Relaxed structures: MgZn5O6

One point defect at a time was put into MgZn5O6: Mg vacancy; O interstitial; H interstitial. The perfect cell has 48 atoms. Its lattice was held, and the atoms relaxed.

A neutral Mg vacancy in MgZn5O6 (P-4m2), 48-atom cell, spin-polarized, relaxed in r2SCAN:
{"group": "I-4m2", "cell": {"a": 6.453, "c": 27.199}, "sites": [["Mg", "2d", 0, 0.5, 0.75], ["Mg", "4e", 0, 0, 0.2453], ["O", "8i", 0, 0.2092, 0.2968], ["O", "8i", 0, 0.2471, 0.9588], ["O", "8i", 0, 0.2503, 0.1252], ["O", "8i", 0, 0.2514, 0.4587], ["O", "8i", 0, 0.2532, 0.6225], ["O", "8i", 0, 0.2544, 0.7929], ["Zn", "4e", 0, 0, 0.0835], ["Zn", "4e", 0, 0, 0.4174], ["Zn", "4f", 0, 0.5, 0.0833], ["Zn", "4f", 0, 0.5, 0.5813], ["Zn", "8g", 0.2496, 0.2496, 0], ["Zn", "16j", 0.2462, 0.2496, 0.6656]]}

A neutral Mg vacancy in MgZn5O6 (P-4m2), 48-atom cell, spin-polarized, relaxed in PBEsol:
{"group": "I-4m2", "cell": {"a": 6.454, "c": 27.151}, "sites": [["Mg", "2d", 0, 0.5, 0.75], ["Mg", "4e", 0, 0, 0.2469], ["O", "8i", 0, 0.2189, 0.2963], ["O", "8i", 0, 0.2484, 0.9589], ["O", "8i", 0, 0.2494, 0.1246], ["O", "8i", 0, 0.2505, 0.4585], ["O", "8i", 0, 0.2532, 0.6229], ["O", "8i", 0, 0.2532, 0.793], ["Zn", "4e", 0, 0, 0.0834], ["Zn", "4e", 0, 0, 0.4166], ["Zn", "4f", 0, 0.5, 0.0836], ["Zn", "4f", 0, 0.5, 0.5821], ["Zn", "8g", 0.2498, 0.2498, 0.5], ["Zn", "16j", 0.2478, 0.2483, 0.3335]]}

A neutral O interstitial in MgZn5O6 (P-4m2), 48-atom cell, relaxed in r2SCAN:
49
Lattice="0 6.4533 0 -6.4533 0 0 3.2266 3.2266 13.5995" pbc="T T T"
Zn -3.258 3.211 0.018
Zn -3.258 6.451 0.018
O -0.021 1.606 1.138
O -3.261 4.831 1.14
O -0.005 4.83 1.074
O -3.249 1.604 1.161
Zn -4.899 4.806 2.233
Zn -1.597 4.831 2.186
Zn -4.871 1.599 2.278
Zn -1.626 1.614 2.286
O -1.593 6.408 3.336
O -4.862 3.218 3.406
O -1.559 3.267 3.351
O -4.932 6.417 3.373
Zn -3.274 6.239 4.346
Zn -3.207 3.351 4.42
Zn -0.008 3.202 4.574
Zn -0.057 6.448 4.578
O -2.772 1.48 5.136
O -0.034 1.601 5.731
O -0.023 4.823 5.707
O -3.247 4.863 5.692
O -3.488 2.141 6.273
Mg 1.591 4.778 6.834
Mg -1.637 4.854 6.829
Mg -1.666 1.657 6.854
Mg 1.345 8.043 7.068
O -1.663 6.474 7.942
O -1.61 3.274 7.997
O 1.536 6.369 8
O 1.517 3.256 8.074
Zn -3.254 3.227 9.09
Zn -3.274 6.443 9.091
Zn -0.087 6.416 9.134
Zn -0.075 3.259 9.197
O -3.26 4.84 10.238
O -0.046 8.045 10.243
O -3.264 8.058 10.222
O -0.055 4.86 10.302
Zn -1.677 4.838 11.389
Zn 1.587 4.838 11.364
Zn -1.662 8.055 11.365
Zn 1.577 8.058 11.353
O -1.639 3.216 12.488
O 1.576 3.219 12.483
O -1.642 6.451 12.497
O 1.576 6.45 12.489
Zn 3.195 3.236 13.595
Zn 3.192 6.425 13.595

A neutral O interstitial in MgZn5O6 (P-4m2), 48-atom cell, relaxed in PBEsol:
49
Lattice="0 6.4545 0 -6.4545 0 0 3.2272 3.2272 13.5753" pbc="T T T"
Zn -3.257 3.214 0.02
Zn -3.257 6.453 0.015
O -0.018 1.605 1.132
O -3.26 4.835 1.138
O -0.004 4.836 1.071
O -3.249 1.605 1.156
Zn -4.898 4.816 2.228
Zn -1.596 4.846 2.181
Zn -4.87 1.602 2.269
Zn -1.623 1.617 2.273
O -1.547 3.271 3.33
O -1.596 6.421 3.334
O -4.866 3.223 3.391
O -4.934 6.425 3.367
Zn -3.276 6.265 4.345
Zn -3.201 3.374 4.38
Zn -0.006 3.195 4.562
Zn -0.056 6.443 4.57
O -2.802 1.523 5.124
O -0.045 1.595 5.714
O -0.017 4.816 5.689
O -3.24 4.868 5.667
O -3.502 2.158 6.285
Mg -1.676 1.658 6.847
Mg -1.632 4.849 6.815
Mg 1.601 4.755 6.816
Mg 1.332 8.028 7.064
O -1.662 6.47 7.933
O -1.609 3.274 7.994
O 1.536 6.347 7.991
O 1.517 3.244 8.074
Zn -3.254 3.222 9.079
Zn -3.275 6.437 9.076
Zn -0.086 6.407 9.12
Zn -0.076 3.255 9.19
O -3.26 4.836 10.224
O -0.044 8.037 10.227
O -3.264 8.052 10.206
O -0.054 4.857 10.292
Zn 1.589 4.839 11.347
Zn -1.661 8.052 11.343
Zn 1.579 8.056 11.333
Zn -1.678 4.838 11.373
O -1.637 3.212 12.463
O 1.578 3.217 12.459
O -1.641 6.452 12.479
O 1.578 6.451 12.47
Zn 3.198 3.238 13.565
Zn 3.193 6.431 13.574

A neutral H interstitial in MgZn5O6 (P-4m2), 48-atom cell, relaxed in r2SCAN:
49
Lattice="0 6.4533 0 -6.4533 0 0 3.2266 3.2266 13.5995" pbc="T T T"
Zn -3.235 3.25 0.03
Zn -3.235 6.43 0.03
H -5.341 1.613 0.399
O -6.136 1.613 0.974
O -3.208 1.613 1.17
O -3.226 4.84 1.184
O -0.003 4.84 1.209
Zn -4.828 4.84 2.324
Zn -1.628 4.84 2.327
Zn -1.725 1.613 2.41
Zn -4.714 1.613 2.494
O -1.574 3.223 3.448
O -1.574 6.457 3.448
O -4.81 3.253 3.489
O -4.81 6.427 3.489
Zn -3.188 3.243 4.626
Zn 0.023 3.232 4.621
Zn -3.188 6.437 4.626
Zn 0.023 6.448 4.621
O -3.205 1.613 5.728
O 0.017 1.613 5.738
O 0.014 4.84 5.747
O -3.2 4.84 5.751
Mg -4.82 8.067 6.848
Mg -4.822 4.84 6.856
Mg -1.593 4.84 6.866
Mg -1.597 8.067 6.853
O -1.61 3.224 7.955
O 1.625 3.224 7.953
O -1.61 6.456 7.955
O 1.625 6.456 7.953
Zn -3.219 3.225 9.095
Zn 0.006 3.23 9.079
Zn 0.006 6.45 9.079
Zn -3.219 6.455 9.095
O -3.232 4.84 10.225
O -0.005 4.84 10.214
O -3.226 8.067 10.232
O -0.019 8.067 10.202
Zn -1.613 4.84 11.328
Zn 1.605 4.84 11.334
Zn -1.604 8.067 11.343
Zn 1.586 8.067 11.302
O -1.628 3.233 12.502
O 1.571 3.22 12.467
O -1.628 6.447 12.502
O 1.571 6.46 12.467
Zn 3.159 6.608 13.534
Zn 3.159 9.525 13.534

A neutral H interstitial in MgZn5O6 (P-4m2), 48-atom cell, relaxed in PBEsol:
49
Lattice="0 6.4545 0 -6.4545 0 0 3.2272 3.2272 13.5753" pbc="T T T"
Zn -3.234 3.252 0.028
Zn -3.234 6.43 0.028
H -5.301 1.614 0.35
O -6.104 1.614 0.942
O -3.212 1.614 1.163
O -3.228 4.841 1.181
O -0.004 4.841 1.209
Zn -4.829 4.841 2.318
Zn -1.631 4.841 2.319
Zn -1.766 1.614 2.432
Zn -4.734 1.614 2.478
O -1.575 3.228 3.443
O -1.575 6.453 3.443
O -4.814 3.253 3.478
O -4.814 6.429 3.478
Zn -3.194 3.244 4.616
Zn 0.023 3.232 4.611
Zn -3.194 6.438 4.616
Zn 0.023 6.449 4.611
O -3.207 1.614 5.711
O 0.016 1.614 5.721
O -3.203 4.841 5.735
O 0.014 4.841 5.731
Mg -4.824 4.841 6.848
Mg -4.822 8.068 6.838
Mg -1.598 8.068 6.842
Mg -1.594 4.841 6.855
O 1.625 3.225 7.949
O 1.625 6.457 7.949
O -1.611 3.224 7.95
O -1.611 6.457 7.95
Zn -3.22 3.225 9.084
Zn 0.006 3.23 9.069
Zn -3.22 6.457 9.084
Zn 0.006 6.451 9.069
O -3.232 4.841 10.211
O -0.003 4.841 10.201
O -3.225 8.068 10.219
O -0.016 8.068 10.19
Zn -1.612 4.841 11.308
Zn 1.607 4.841 11.317
Zn -1.604 8.068 11.326
Zn 1.59 8.068 11.287
O 1.573 3.222 12.448
O 1.573 6.46 12.448
O -1.625 3.234 12.479
O -1.625 6.448 12.479
Zn 3.161 6.607 13.514
Zn 3.161 9.53 13.514
